Crystal record: KSc2NbO6 (C2/m)

KSc2NbO6 was derived from KLa2NbO6 (C2/m) by replacing La by Sc.

The geometry is from r2SCAN (VASP, 520 eV cutoff) under symmetry constraints. Single-point runs followed with the hybrid HSE06 (VASP). Values from PBEsol (VASP) follow a separate relaxation.

Computing times, on virtual CPUs of a shared AMD EPYC server
Method | k-points | One run
r2SCAN (VASP) | 4×4×3 | 4.2 min on 6 CPUs
PBEsol (VASP) | 4×4×3 | 6.5 min on 2 CPUs
MS-PBEl (VASP) | 4×4×3 | 12 min on 2 CPUs
MS2 (VASP) | 4×4×3 | 14 min on 2 CPUs
r2SCAN50 (VASP) | 2×2×2 | 9.1 min on 16 CPUs
HSE06 (VASP) | 2×2×2 | 8 min on 16 CPUs
HSE06+BSE (VASP) | 4×4×3 | 22 min on 16 CPUs
One run is the wall time to compute the 20-atom cell from scratch, at fixed geometry with those k-points, plus any analysis of its bands, orbitals and charges, which differs between methods. The time of a method with +BSE in its name includes its semilocal bands and screening, but not the run whose gap it borrows.

A machine-learned potential finds that this structure, once disturbed, distorts and gains at least 61 meV per atom.

data_KSc2NbO6
_symmetry_space_group_name_H-M 'C2/m'
_symmetry_Int_Tables_number 12
_cell_length_a 12.102
_cell_length_b 5.367
_cell_length_c 8.12
_cell_angle_alpha 90
_cell_angle_beta 107.1
_cell_angle_gamma 90
loop_
_atom_site_label
_atom_site_fract_x
_atom_site_fract_y
_atom_site_fract_z
O1 0 0.2479 0
O2 0.3375 0 0.5218
O3 0.4474 0.2419 0.2733
O4 0.219 0.2423 0.1629
K1 0.117 0 0.4729
Nb1 0.3352 0 0.2927
Sc1 0.882 0 0.0577
Sc2 0.5816 0 0.1946

Method | Band gap (eV) | Formation energy (eV/atom) | Volume per atom (Å³) | Harmonic-mean electron mass (m_e)
r2SCAN | 3.75 | −3.209 | 12.60 | n/a
HSE06 | 4.90 | n/a | n/a | n/a
PBEsol | 3.26 | −3.011 | 12.41 | 1.374

In r2SCAN the gap is nearly direct; the valence edge is mainly O p; the conduction edge is mainly Nb d and Sc d. r2SCAN50 typically makes a semiconductor's gap 2.2 eV too wide. The hybrid r2SCAN50 in the program VASP disagrees on the band gap, giving 8.32 eV. Excitons were added by the Bethe-Salpeter equation (HSE06+BSE, in VASP), on PBEsol bands moved rigidly to the gap of HSE06. In tests, such excitons' binding energies lay up to 35% above those of published calculations. The ions are held still. In a polar crystal their screening weakens the real binding, at times severalfold if it is well under 1 eV. The equation's k-mesh and limited bands can put its refractive index 5% off, or 10% near the absorption edge. HSE06's gap is often 1 to 3 eV too narrow in a wide-gap crystal, and about 1 eV in a thin film, which puts the excitons too low by as much, and an index up to 15% too high. In HSE06+BSE, the lowest direct exciton's binding energy is 0.71 eV, the lowest bright exciton's energy is 4.21 eV and the mean refractive index at 589 nm is 2.19. The binding energy counts from the smallest direct gap, and that exciton is dark or weak.

At 0 K, the machine-learned potential SevenNet-0 finds it unstable, with imaginary vibration at the zone centre (down to 93i cm⁻¹).